Relaxed structures: TaTi3Si4

One point defect at a time was put into TaTi3Si4: Ta-on-Si antisite (site 1 of 2); Ti vacancy (site 1 of 3); Ti vacancy (site 3 of 3). The perfect cell has 32 atoms. Its lattice was held, and the atoms relaxed.

A neutral Ta-on-Si antisite (site 1 of 2) in TaTi3Si4 (Pmmm), 32-atom cell, relaxed in PBEsol (VASP):
{"group": "Fmm2", "cell": {"a": 8.665, "b": 14.209, "c": 15.081}, "sites": [["Si", "4a", 0, 0, 0.154], ["Si", "4a", 0, 0, 0.4007], ["Si", "4a", 0, 0, 0.645], ["Si", "8c", 0, 0.2421, 0.9007], ["Si", "8c", 0, 0.2498, 0.15], ["Si", "16e", 0.2409, 0.1213, 0.9029], ["Si", "16e", 0.2493, 0.1295, 0.6479], ["Ta", "4a", 0, 0, 0.9014], ["Ta", "8b", 0.25, 0.25, 0.2782], ["Ta", "8d", 0.2486, 0, 0.2701], ["Ti", "8b", 0.25, 0.25, 0.0223], ["Ti", "8c", 0, 0.1258, 0.7688], ["Ti", "8c", 0, 0.1264, 0.0314], ["Ti", "8c", 0, 0.1277, 0.5214], ["Ti", "8c", 0, 0.1281, 0.2795], ["Ti", "8d", 0.2484, 0, 0.5313]]}

A neutral Ti vacancy (site 1 of 3) in TaTi3Si4 (Pmmm), 32-atom cell, relaxed in PBEsol (VASP):
{"group": "Fmmm", "cell": {"a": 8.665, "b": 14.209, "c": 15.081}, "sites": [["Si", "16j", 0.25, 0.25, 0.1228], ["Si", "16m", 0, 0.1195, 0.3777], ["Si", "16m", 0, 0.1274, 0.1206], ["Si", "16n", 0.2394, 0, 0.3744], ["Ta", "8c", 0, 0.25, 0.25], ["Ta", "8i", 0, 0, 0.2429], ["Ti", "4a", 0, 0, 0], ["Ti", "8h", 0, 0.2498, 0.5], ["Ti", "16k", 0.25, 0.1259, 0.25], ["Ti", "16o", 0.2387, 0.1233, 0.5]]}
